Relaxed structures: La2Y2Zr3O12

In La2Y2Zr3O12, one La atom in 4 was replaced by Sc or Lu. All runs used one cell of 38 atoms, in which the atoms and the lattice relaxed.

La2Y2Zr3O12 (R-3), relaxed in HSE06:
{"group": "R-3", "cell": {"a": 5.717, "c": 27.108}, "sites": [["La", "6c", 0, 0, 0.1368], ["O", "18f", 0.0098, 0.6183, 0.7109], ["O", "18f", 0.0173, 0.5992, 0.8771], ["Y", "6c", 0, 0, 0.2697], ["Zr", "3a", 0, 0, 0], ["Zr", "6c", 0, 0, 0.42]]}

La2Y2Zr3O12 (R-3), relaxed in PBEsol:
{"group": "R-3", "cell": {"a": 5.706, "c": 26.84}, "sites": [["La", "6c", 0, 0, 0.1364], ["O", "18f", 0.0095, 0.618, 0.7112], ["O", "18f", 0.0196, 0.5994, 0.8764], ["Y", "6c", 0, 0, 0.27], ["Zr", "3a", 0, 0, 0], ["Zr", "6c", 0, 0, 0.4209]]}

La2Y2Zr3O12 (R-3), relaxed in r2SCAN:
{"group": "R-3", "cell": {"a": 5.737, "c": 27.076}, "sites": [["La", "6c", 0, 0, 0.1367], ["O", "18f", 0.0092, 0.6176, 0.7109], ["O", "18f", 0.0183, 0.5988, 0.877], ["Y", "6c", 0, 0, 0.2704], ["Zr", "3a", 0, 0, 0], ["Zr", "6c", 0, 0, 0.4204]]}

La2Y2Zr3O12 (R-3), relaxed in HISS+SOC:
{"group": "R-3", "cell": {"a": 5.711, "c": 26.998}, "sites": [["La", "6c", 0, 0, 0.1369], ["O", "18f", 0.0098, 0.3925, 0.711], ["O", "18f", 0.0176, 0.419, 0.8772], ["Y", "6c", 0, 0, 0.2699], ["Zr", "3a", 0, 0, 0], ["Zr", "6c", 0, 0, 0.4201]]}

Sc substituting for La in La2Y2Zr3O12 (R-3), 1 in 4, relaxed in HSE06:
38
Lattice="-5.6663 0 0 -2.8331 -4.9071 0 0 3.2714 17.9453" pbc="T T T"
Zr -5.666 0 0.015
O -2.211 -3.324 1.29
O -4.606 -1.33 1.29
O -1.682 -0.253 1.29
Y -5.666 -3.271 1.675
Zr -2.833 -1.636 2.394
O -4.111 -2.939 3.403
O -6.732 -2.091 3.403
O -3.323 0.123 3.403
La -5.666 0 3.76
Sc -5.666 -3.271 4.918
O -7.658 -3.371 5.686
O -4.757 -1.497 5.686
O -1.751 -0.039 5.686
Zr -2.833 -1.636 6.582
Y -5.666 0 7.268
O -3.834 -3.001 7.875
O -6.816 -1.82 7.875
O -3.515 -0.086 7.875
Zr -5.666 -3.271 8.868
O -5.058 -1.712 10.145
O -1.786 0.329 10.145
O -4.488 1.383 10.145
Y -2.833 -1.636 10.485
Zr -5.666 0 11.257
O -6.92 -1.306 12.224
O -3.909 -0.433 12.224
O -0.504 1.739 12.224
La -2.833 1.636 12.51
La -2.833 -1.636 14.12
O -5.159 -1.71 14.633
O -1.735 0.416 14.633
O -4.439 1.294 14.633
Zr -5.666 0 15.614
Y -2.833 1.636 16.207
O -6.768 -1.394 16.849
O -3.909 -0.257 16.849
O -6.322 1.651 16.849

Sc substituting for La in La2Y2Zr3O12 (R-3), 1 in 4, relaxed in PBEsol:
38
Lattice="-5.6574 0 0 -2.8287 -4.8995 0 0 3.2663 17.755" pbc="T T T"
Zr -5.657 0 0.011
O -2.206 -3.32 1.279
O -4.601 -1.329 1.279
O -1.679 -0.251 1.279
Y -5.657 -3.266 1.652
Zr -2.829 -1.633 2.382
O -4.111 -2.934 3.384
O -6.719 -2.093 3.384
O -3.314 0.128 3.384
La -5.657 0 3.723
Sc -5.657 -3.266 4.888
O -7.65 -3.384 5.628
O -4.763 -1.482 5.628
O -1.731 -0.033 5.628
Zr -2.829 -1.633 6.488
Y -5.657 0 7.227
O -3.82 -2.985 7.798
O -6.82 -1.815 7.798
O -3.504 -0.099 7.798
Zr -5.657 -3.266 8.768
O -5.054 -1.705 10.037
O -1.778 0.33 10.037
O -4.483 1.375 10.037
Y -2.829 -1.633 10.347
Zr -5.657 0 11.161
O -6.923 -1.309 12.104
O -3.891 -0.441 12.104
O -0.501 1.75 12.104
La -2.829 1.633 12.369
La -2.829 -1.633 13.98
O -5.161 -1.719 14.45
O -1.737 0.429 14.45
O -4.417 1.29 14.45
Zr -5.657 0 15.421
Y -2.829 1.633 16.037
O -6.754 -1.389 16.66
O -3.906 -0.255 16.66
O -6.312 1.644 16.66

Sc substituting for La in La2Y2Zr3O12 (R-3), 1 in 4, relaxed in r2SCAN:
38
Lattice="-5.6872 0 0 -2.8436 -4.9252 0 0 3.2835 17.8997" pbc="T T T"
Zr -5.687 0 0.015
O -2.22 -3.335 1.285
O -4.621 -1.335 1.285
O -1.689 -0.256 1.285
Y -5.687 -3.283 1.652
Zr -2.844 -1.642 2.396
O -4.13 -2.948 3.402
O -6.757 -2.103 3.402
O -3.331 0.125 3.402
La -5.687 0 3.756
Sc -5.687 -3.283 4.913
O -7.682 -3.393 5.68
O -4.785 -1.501 5.68
O -1.751 -0.031 5.68
Zr -2.844 -1.642 6.553
Y -5.687 0 7.286
O -3.838 -3.002 7.867
O -6.855 -1.823 7.867
O -3.524 -0.1 7.867
Zr -5.687 -3.283 8.839
O -5.081 -1.713 10.109
O -1.786 0.332 10.109
O -4.507 1.381 10.109
Y -2.844 -1.642 10.415
Zr -5.687 0 11.238
O -6.953 -1.311 12.19
O -3.919 -0.44 12.19
O -0.503 1.751 12.19
La -2.844 1.642 12.474
La -2.844 -1.642 14.085
O -5.186 -1.723 14.587
O -1.742 0.427 14.587
O -4.446 1.295 14.587
Zr -5.687 0 15.56
Y -2.844 1.642 16.181
O -6.79 -1.394 16.808
O -3.928 -0.258 16.808
O -6.343 1.652 16.808

Sc substituting for La in La2Y2Zr3O12 (R-3), 1 in 4, relaxed in HISS+SOC:
38
Lattice="-5.6606 0 0 -2.8303 -4.9022 0 0 3.2682 17.8603" pbc="T T T"
Zr -5.661 0 0.019
O -2.215 -3.321 1.284
O -4.599 -1.323 1.284
O -1.677 -0.257 1.284
Y -5.661 -3.268 1.655
Zr -2.83 -1.634 2.387
O -4.11 -2.934 3.384
O -6.725 -2.093 3.384
O -3.316 0.124 3.384
La -5.661 0 3.744
Sc -5.661 -3.268 4.891
O -7.651 -3.371 5.662
O -4.754 -1.493 5.662
O -1.746 -0.039 5.662
Zr -2.83 -1.634 6.553
Y -5.661 0 7.242
O -3.829 -2.993 7.84
O -6.814 -1.819 7.84
O -3.508 -0.09 7.84
Zr -5.661 -3.268 8.826
O -5.058 -1.709 10.094
O -1.781 0.333 10.094
O -4.482 1.376 10.094
Y -2.83 -1.634 10.424
Zr -5.661 0 11.205
O -6.916 -1.302 12.162
O -3.905 -0.436 12.162
O -0.5 1.738 12.162
La -2.83 1.634 12.457
La -2.83 -1.634 14.051
O -5.159 -1.711 14.566
O -1.732 0.421 14.566
O -4.43 1.29 14.566
Zr -5.661 0 15.539
Y -2.83 1.634 16.136
O -6.762 -1.386 16.771
O -3.91 -0.261 16.771
O -6.31 1.647 16.771

Lu substituting for La in La2Y2Zr3O12 (R-3), 1 in 4, relaxed in HSE06:
38
Lattice="-5.6864 0 0 -2.8432 -4.9246 0 0 3.2831 18.0086" pbc="T T T"
Zr 0 0 0.003
O -2.212 -3.334 1.258
O -4.625 -1.342 1.258
O -1.693 -0.249 1.258
Y -5.686 -3.283 1.679
Zr -2.843 -1.642 2.372
O -4.11 -2.951 3.373
O -6.763 -2.084 3.373
O -3.344 0.11 3.373
La -5.686 0 3.737
Lu -5.686 -3.283 5.035
O -7.807 -3.376 5.698
O -4.707 -1.4 5.698
O -1.702 -0.148 5.698
Zr -2.843 -1.642 6.63
Y -5.686 0 7.283
O -3.898 -3.025 7.875
O -6.804 -1.863 7.875
O -3.514 -0.036 7.875
Zr -5.686 -3.283 8.94
O -5.064 -1.71 10.203
O -1.792 0.316 10.203
O -4.517 1.394 10.203
Y -2.843 -1.642 10.608
Zr -5.686 0 11.318
O -6.938 -1.31 12.295
O -3.926 -0.429 12.295
O -0.509 1.739 12.295
La -2.843 1.642 12.601
La -2.843 -1.642 14.215
O -5.175 -1.719 14.689
O -1.745 0.417 14.689
O -4.453 1.302 14.689
Zr -5.686 0 15.666
Y -2.843 1.642 16.269
O -6.803 -1.4 16.878
O -3.916 -0.267 16.878
O -6.34 1.667 16.878

Lu substituting for La in La2Y2Zr3O12 (R-3), 1 in 4, relaxed in PBEsol:
38
Lattice="-5.6759 0 0 -2.8379 -4.9154 0 0 3.277 17.8209" pbc="T T T"
Zr 0 0 0.002
O -2.208 -3.329 1.251
O -4.617 -1.339 1.251
O -1.689 -0.248 1.251
Y -5.676 -3.277 1.656
Zr -2.838 -1.638 2.368
O -4.113 -2.945 3.358
O -6.745 -2.089 3.358
O -3.332 0.118 3.358
La -5.676 0 3.694
Lu -5.676 -3.277 5.002
O -7.792 -3.386 5.629
O -4.712 -1.389 5.629
O -1.685 -0.14 5.629
Zr -2.838 -1.638 6.531
Y -5.676 0 7.228
O -3.887 -3.012 7.79
O -6.8 -1.86 7.79
O -3.503 -0.043 7.79
Zr -5.676 -3.277 8.841
O -5.057 -1.705 10.099
O -1.786 0.316 10.099
O -4.509 1.389 10.099
Y -2.838 -1.638 10.481
Zr -5.676 0 11.221
O -6.938 -1.311 12.181
O -3.909 -0.438 12.181
O -0.504 1.749 12.181
La -2.838 1.638 12.462
La -2.838 -1.638 14.08
O -5.174 -1.728 14.512
O -1.748 0.429 14.512
O -4.431 1.299 14.512
Zr -5.676 0 15.478
Y -2.838 1.638 16.105
O -6.787 -1.395 16.694
O -3.912 -0.265 16.694
O -6.328 1.66 16.694

Lu substituting for La in La2Y2Zr3O12 (R-3), 1 in 4, relaxed in r2SCAN:
38
Lattice="-5.7048 0 0 -2.8524 -4.9405 0 0 3.2937 17.9685" pbc="T T T"
Zr 0 0 0.005
O -2.222 -3.344 1.257
O -4.637 -1.344 1.257
O -1.698 -0.252 1.257
Y -5.705 -3.294 1.654
Zr -2.852 -1.647 2.381
O -4.131 -2.958 3.375
O -6.783 -2.098 3.375
O -3.349 0.116 3.375
La -5.705 0 3.73
Lu -5.705 -3.294 5.022
O -7.82 -3.395 5.686
O -4.735 -1.411 5.686
O -1.706 -0.135 5.686
Zr -2.852 -1.647 6.598
Y -5.705 0 7.291
O -3.902 -3.027 7.864
O -6.837 -1.866 7.864
O -3.523 -0.048 7.864
Zr -5.705 -3.294 8.912
O -5.084 -1.712 10.172
O -1.793 0.319 10.172
O -4.532 1.394 10.172
Y -2.852 -1.647 10.549
Zr -5.705 0 11.299
O -6.968 -1.314 12.267
O -3.935 -0.437 12.267
O -0.506 1.751 12.267
La -2.852 1.647 12.568
La -2.852 -1.647 14.184
O -5.199 -1.731 14.65
O -1.752 0.427 14.65
O -4.459 1.304 14.65
Zr -5.705 0 15.62
Y -2.852 1.647 16.251
O -6.821 -1.399 16.846
O -3.935 -0.267 16.846
O -6.359 1.666 16.846

Lu substituting for La in La2Y2Zr3O12 (R-3), 1 in 4, relaxed in HISS+SOC:
38
Lattice="-5.6799 0 0 -2.8399 -4.9189 0 0 3.2793 17.9273" pbc="T T T"
Zr -5.68 0 0.006
O -2.215 -3.331 1.252
O -4.617 -1.335 1.252
O -1.688 -0.253 1.252
Y -5.68 -3.279 1.664
Zr -2.84 -1.64 2.366
O -4.108 -2.944 3.356
O -6.756 -2.086 3.356
O -3.336 0.111 3.356
La -5.68 0 3.724
Lu -5.68 -3.279 5.011
O -7.796 -3.375 5.674
O -4.704 -1.398 5.674
O -1.699 -0.146 5.674
Zr -2.84 -1.64 6.601
Y -5.68 0 7.258
O -3.893 -3.017 7.841
O -6.801 -1.863 7.841
O -3.506 -0.039 7.841
Zr -5.68 -3.279 8.901
O -5.064 -1.708 10.154
O -1.787 0.32 10.154
O -4.509 1.388 10.154
Y -2.84 -1.64 10.55
Zr -5.68 0 11.268
O -6.933 -1.306 12.235
O -3.922 -0.433 12.235
O -0.504 1.738 12.235
La -2.84 1.64 12.55
La -2.84 -1.64 14.15
O -5.174 -1.719 14.624
O -1.742 0.421 14.624
O -4.444 1.298 14.624
Zr -5.68 0 15.594
Y -2.84 1.64 16.201
O -6.797 -1.392 16.801
O -3.916 -0.272 16.801
O -6.327 1.664 16.801
